Crystal record: BaPdGe2 (R-3m)

The starting structure is a calculated one from the Alexandria database (agm001989217).

How was it computed?
Structure relaxed by r2SCAN in our DFT code. Relaxed separately: PBEsol (our DFT code).

Computing times, on virtual CPUs of a shared Intel Xeon server
Method | k-points | One run
r2SCAN (our DFT code) | 10×10×10 | 92 s on 1 CPU
PBEsol (our DFT code) | 10×10×10 | 67 s on 1 CPU
MGGAC (VASP) | 10×10×10 | not given
MS2 (VASP) | 10×10×10 | not given
HSE06 (our DFT code) | 8×8×8 | 64 s on 6 CPUs
One run is the wall time to compute the 4-atom cell from scratch, at fixed geometry with those k-points, plus any analysis of its bands, orbitals and charges, which differs between methods.

The plasma energy is the unscreened one, from the bands' slopes on the Fermi surface, which was sampled on a fine grid of its own, and not on the k-mesh. It is not the plasmon's energy, which is shifted by transitions between bands. Among metals that have been measured, Drude fits to optical data mostly come within 10% of such values for simple and noble metals. They are up to about 40% lower for transition metals and their compounds, and lower still for strongly correlated ones. The mean over directions is a root mean square, and can be far from the value in any one direction: here the values in the basal plane and along c differ by a factor of up to 1.6. The resistivity is only the part that phonons cause in a perfect, ordered crystal, by the Boltzmann equation with harmonic phonons and no thermal expansion. In tests, half of 74 compounds measured 1.1 to 2 times r2SCAN's value, or 1.2 to 2.1 times PBEsol's, in part from their defects. A quarter measured more, carbides often several times as much, and a few about a third less than was computed. The mean over directions is the inverse of the mean conductivity, and is near a polycrystal's value.

Where are the atoms?
{"space_group": "R-3m (No. 166, hexagonal axes)", "abc_angstrom": [4.308, 4.308, 17.847], "angles": [90, 90, 120], "sites": [["Ge", "6c", 0, 0, 0.2081], ["Pd", "3b", 0, 0, 0.5], ["Ba", "3a", 0, 0, 0]]}

What does the calculation predict?
Method | Formation energy (eV/atom) | Volume per atom (Å³) | Resistivity from phonons at 300 K (mean over directions), in μΩ cm | Drude plasma energy (mean over directions), in eV
r2SCAN | −0.666 | 23.90 | 38.4 | 3.96
PBEsol | −0.680 | 23.13 | 30.2 | 4.05

It has no band gap in r2SCAN. It has none in HSE06 either.

What is known of its stability?
At 0 K, r2SCAN finds no imaginary vibration in a supercell of 256 atoms.